Computed properties of YSc2GaN4 (Cm)

YSc2GaN4 was built from YSc2InN4 (Cm; itself made from ScN by substitution) by replacing In by Ga.

How was it computed?
We optimised the atoms and lattice with plane-wave PBEsol in VASP, keeping the symmetry. For comparison we relaxed it with the machine-learned potential PET-MAD-S 1.6.

Computing times, on virtual CPUs of a shared server
Method | k-points | One run
PBEsol (VASP) | 7×4×7 | 4.8 min on 8 CPUs
revTPSS (VASP) | 7×4×7 | 3.8 min on 16 CPUs
PET-MAD-S 1.6 | n/a | under 1 s on 1 CPU
One run is the wall time to compute the 16-atom cell from scratch, at fixed geometry with those k-points, plus any analysis of its bands, orbitals and charges, which differs between methods.

A machine-learned potential finds that this structure, once disturbed, distorts and gains at least 33 meV per atom.

Where are the atoms?
The crystal is monoclinic (Cm). Its primitive cell in fractional coordinates:
a, b, c = 3.207, 5.599, 10.465 Å; α, β, γ = 95.52°, 98.81°, 90°
N 0.9464 0.3392 0.8929
N 0.3144 0.4392 0.6287
N 0.6803 0.5468 0.3606
N 0.0603 0.6886 0.1206
N 0.4442 0.8052 0.8884
N 0.8152 0.9389 0.6303
N 0.1836 0.0698 0.3673
N 0.5579 0.1738 0.1158
Sc 0.7475 0.2503 0.4951
Sc 0.1182 0.3682 0.2365
Sc 0.8783 0.6289 0.7565
Sc 0.6194 0.8716 0.2387
Y 0.3834 0.1321 0.7668
Y 0.2476 0.7483 0.4952
Ga 0.0041 0.9903 0.0083
Ga 0.4992 0.5088 0.9983

What does the calculation predict?
Band gap (eV): PBEsol gives 0.51
Formation energy (eV/atom): PBEsol gives −1.489, PET-MAD-S 1.6 gives −1.591
Volume per atom (Å³): PBEsol gives 11.55, PET-MAD-S 1.6 gives 11.70
Harmonic-mean hole mass (m_e): PBEsol gives 0.62

In PBEsol the gap is indirect; the valence edge is mainly N p; the conduction edge is mainly Sc d and Y d.

What is known of its stability?
At 0 K, PET-MAD-S 1.6 finds almost no stiffness against one strain.